Relaxed structures: Ir3Co

In Ir3Co, one Co atom in 9 was replaced by Mn or Au. All runs used one cell of 36 atoms, in which the atoms and the lattice relaxed.

Mn substituting for Co in Ir3Co (Imm2), 1 in 9, spin-polarized, relaxed in PBEsol:
{"group": "Imm2", "cell": {"a": 8.081, "b": 8.554, "c": 13.898}, "sites": [["Co", "2a", 0, 0, 0.3331], ["Co", "2a", 0, 0, 0.6664], ["Co", "4c", 0.1625, 0.5, 0.4995], ["Co", "4c", 0.1656, 0.5, 0.1656], ["Co", "4c", 0.1673, 0.5, 0.834], ["Ir", "2b", 0, 0.5, 0.0019], ["Ir", "2b", 0, 0.5, 0.3345], ["Ir", "2b", 0, 0.5, 0.669], ["Ir", "4c", 0.1667, 0, 0.8361], ["Ir", "4c", 0.1667, 0, 0.5019], ["Ir", "4c", 0.1671, 0, 0.1681], ["Ir", "4d", 0, 0.2513, 0.5565], ["Ir", "4d", 0, 0.2517, 0.8892], ["Ir", "4d", 0, 0.2522, 0.2223], ["Ir", "8e", 0.1662, 0.248, 0.3893], ["Ir", "8e", 0.1669, 0.2463, 0.0557], ["Ir", "8e", 0.1669, 0.2476, 0.7229], ["Mn", "2a", 0, 0, 0.9995]]}

Au substituting for Co in Ir3Co (Imm2), 1 in 9, spin-polarized, relaxed in PBEsol:
{"group": "Imm2", "cell": {"a": 8.09, "b": 8.618, "c": 13.973}, "sites": [["Au", "2a", 0, 0, 0.9998], ["Co", "2a", 0, 0, 0.3338], ["Co", "2a", 0, 0, 0.6661], ["Co", "4c", 0.1585, 0.5, 0.5002], ["Co", "4c", 0.168, 0.5, 0.168], ["Co", "4c", 0.1694, 0.5, 0.832], ["Ir", "2b", 0, 0.5, 0.001], ["Ir", "2b", 0, 0.5, 0.3352], ["Ir", "2b", 0, 0.5, 0.6669], ["Ir", "4c", 0.1655, 0, 0.4997], ["Ir", "4c", 0.1683, 0, 0.8302], ["Ir", "4c", 0.1683, 0, 0.1711], ["Ir", "4d", 0, 0.2504, 0.5561], ["Ir", "4d", 0, 0.2515, 0.2233], ["Ir", "4d", 0, 0.2587, 0.8871], ["Ir", "8e", 0.1664, 0.2494, 0.7229], ["Ir", "8e", 0.1674, 0.2496, 0.39], ["Ir", "8e", 0.1693, 0.2561, 0.0582]]}
